Crystal record: Pt8Ge (I4/mmm)

This crystal was built from Ni8Ge (I4/mmm) by replacing Ni by Ru, then replacing Ru by Pt.

We optimised the atoms and lattice with plane-wave r2SCAN in VASP, keeping the symmetry. For comparison we relaxed it with the machine-learned potential PET-OMat-S and optB86b-vdW (VASP).

Computing times, on virtual CPUs of a shared AMD EPYC server
Method | k-points | One run
r2SCAN (VASP) | 9×9×9 | not given
r2SCAN (GPAW) | 9×9×9 | 11 min on 8 CPUs
optB86b-vdW (VASP) | 9×9×9 | not given
r2SCAN+rVV10 (VASP) | 9×9×9 | not given
OFR2 (VASP) | 9×9×9 | not given
PET-OMat-S | n/a | under 1 s on 1 CPU
One run is the wall time to compute the 9-atom cell from scratch, at fixed geometry with those k-points, plus any analysis of its bands, orbitals and charges, which differs between methods.

The density of states is a broadened average over interpolated bands, and can be 20% or more from the value at the Fermi level itself.

The crystal is tetragonal (I4/mmm). Its primitive cell in POSCAR format:
Pt8Ge
1.0
-4.1497 4.1497 1.9913
4.1497 -4.1497 1.9913
4.1497 4.1497 -1.9913
Pt Ge
8 1
Direct
0.3362 0.3362 0.6724
0.6638 0.6638 0.3276
0.3362 0.6638 0
0.6638 0.3362 0
0 0.3294 0.3294
0 0.6706 0.6706
0.3294 0 0.3294
0.6706 0 0.6706
0 0 0

Formation energy (eV/atom): r2SCAN gives −0.093, PET-OMat-S gives −0.106, optB86b-vdW gives −0.098
Volume per atom (Å³): r2SCAN gives 15.24, PET-OMat-S gives 15.56, optB86b-vdW gives 15.36
Density of states at E_F (states/eV per atom): r2SCAN gives 0.97, optB86b-vdW gives 1.07

It has no band gap in r2SCAN, and the states at the Fermi level are mainly Pt d. The tight-binding model GFN1-xTB has no result, as its cell changes shape by over a third as it relaxes.

At 0 K, PET-OMat-S finds almost no stiffness against one strain.